Relaxed structures: Ga2TeSe

A uniaxial stress strained Ga2TeSe along [1-100]. Positive strain is tensile. Indices refer to the conventional cell of the ordered crystal (P-3m1). The atoms and the rest of the lattice relaxed, so that the only stress is the imposed one.

Ga2TeSe (P-3m1), relaxed in r2SCAN+rVV10 (VASP):
{"group": "P-3m1", "cell": {"a": 3.92, "c": 16.51}, "sites": [["Ga", "2d", "1/3", "2/3", 0.1647], ["Ga", "2d", "1/3", "2/3", 0.3118], ["Se", "2d", "1/3", "2/3", 0.9011], ["Te", "2d", "1/3", "2/3", 0.6078]]}

Ga2TeSe (P-3m1), -1.5% uniaxial strain along [1-100], relaxed in PBE+D3(BJ) (GPAW):
{"group": "C2/m", "cell": {"a": 6.711, "b": 3.948, "c": 16.31, "beta": 90.0}, "sites": [["Ga", "4i", 0.1658, 0.5, 0.8354], ["Ga", "4i", 0.1672, 0.5, 0.6854], ["Se", "4i", 0.1693, 0.5, 0.0959], ["Te", "4i", 0.1687, 0.5, 0.398]]}

Ga2TeSe (P-3m1), -0.75% uniaxial strain along [1-100], relaxed in PBE+D3(BJ) (GPAW):
{"group": "C2/m", "cell": {"a": 6.762, "b": 3.941, "c": 16.286, "beta": 90.0}, "sites": [["Ga", "4i", 0.1662, 0.5, 0.1644], ["Ga", "4i", 0.1669, 0.5, 0.3147], ["Se", "4i", 0.1679, 0.5, 0.9041], ["Te", "4i", 0.1676, 0.5, 0.6021]]}

Ga2TeSe (P-3m1), +0.75% uniaxial strain along [1-100], relaxed in PBE+D3(BJ) (GPAW):
{"group": "C2/m", "cell": {"a": 6.864, "b": 3.927, "c": 16.233, "beta": 90.0}, "sites": [["Ga", "4i", 0.1664, 0.5, 0.6851], ["Ga", "4i", 0.1672, 0.5, 0.836], ["Se", "4i", 0.1654, 0.5, 0.096], ["Te", "4i", 0.1657, 0.5, 0.3977]]}

Ga2TeSe (P-3m1), +1.5% uniaxial strain along [1-100], relaxed in PBE+D3(BJ) (GPAW):
{"group": "C2/m", "cell": {"a": 6.915, "b": 3.921, "c": 16.203, "beta": 90.0}, "sites": [["Ga", "4i", 0.1662, 0.5, 0.685], ["Ga", "4i", 0.1677, 0.5, 0.8362], ["Se", "4i", 0.1642, 0.5, 0.0961], ["Te", "4i", 0.1649, 0.5, 0.3976]]}

Ga2TeSe (P-3m1), +1.5% uniaxial strain along [1-100], relaxed in r2SCAN+rVV10 (VASP):
{"group": "C2/m", "cell": {"a": 6.892, "b": 3.907, "c": 16.436, "beta": 90.01}, "sites": [["Ga", "4i", 0.1673, 0.5, 0.6883], ["Ga", "4i", 0.1687, 0.5, 0.8361], ["Se", "4i", 0.1635, 0.5, 0.0985], ["Te", "4i", 0.164, 0.5, 0.3918]]}

Ga2TeSe (P-3m1), +1.5% uniaxial strain along [1-100], other dimensions held, relaxed in PBE+D3(BJ) (GPAW):
{"group": "C2/m", "cell": {"a": 6.915, "b": 3.934, "c": 16.26, "beta": 90.0}, "sites": [["Ga", "4i", 0.1663, 0.5, 0.6851], ["Ga", "4i", 0.1675, 0.5, 0.8359], ["Se", "4i", 0.1647, 0.5, 0.0967], ["Te", "4i", 0.1652, 0.5, 0.3971]]}
